Rb4CaCdSn2 (C2/m)

Rb4CaCdSn2 was modelled from Rb2CdSn (Cmcm) by replacing 50% of the Cd by Ca in an ordered pattern.

How was it computed?
r2SCAN: meta-GGA DFT (VASP), gave the structure
PBEsol: plane-wave DFT (VASP), relaxed for itself
PET-OMAD-S: machine-learned potential, relaxed for itself
WC: plane-wave DFT with the Wu-Cohen GGA (GPAW), at the r2SCAN geometry

Computing times, on virtual CPUs of a shared Intel Xeon server
Method | k-points | One run
r2SCAN (VASP) | 6×6×6 | not given
r2SCAN (GPAW) | 6×6×6 | 7.3 min on 8 CPUs
PBEsol (VASP) | 6×6×6 | not given
WC (GPAW) | 6×6×6 | 4.2 min on 4 CPUs
LAK (VASP) | 6×6×6 | not given
HSE06 (VASP) | 3×3×4 | not given
PET-OMAD-S | n/a | under 1 s on 1 CPU
One run is the wall time to compute the 8-atom cell from scratch, at fixed geometry with those k-points, plus any analysis of its bands, orbitals and charges, which differs between methods.

The density of states is a broadened average over interpolated bands, and can be 20% or more from the value at the Fermi level itself.

Where are the atoms?
The crystal is monoclinic (C2/m). Its primitive cell in extended XYZ format, in Å:
8
Lattice="5.7978 -4.7351 0.1464 5.7978 4.7351 -0.1464 0 -0.2251 6.6736" pbc="T T T"
Rb 7.767 -1.294 1.769
Rb 3.829 1.069 4.904
Rb 7.767 1.069 4.904
Rb 3.829 -1.294 1.769
Ca 0 0 0
Cd 0 -0.113 3.337
Sn 5.798 2.246 1.717
Sn 5.798 -2.471 4.957

What does the calculation predict?
Property | Method and value
Band gap (eV) | r2SCAN gives 0.02, PBEsol gives 0.00, WC gives 0.00
Formation energy (eV/atom) | r2SCAN gives −0.247, PBEsol gives −0.170, PET-OMAD-S gives −0.165
Volume per atom (Å³) | r2SCAN gives 45.75, PBEsol gives 43.84, PET-OMAD-S gives 43.42
Bulk modulus (GPa) | PET-OMAD-S gives 12
Density of states within 0.4 eV of E_F (states/eV per atom) | PBEsol gives 0.43, WC gives 0.44

What is known of its stability?
At 0 K, local-orbital optB88-vdW in the program SIESTA finds no imaginary vibration at the zone centre. Its r2SCAN energy of mixing from Rb2CdSn and Rb2CaSn in the Cmcm structure is −23 meV/atom.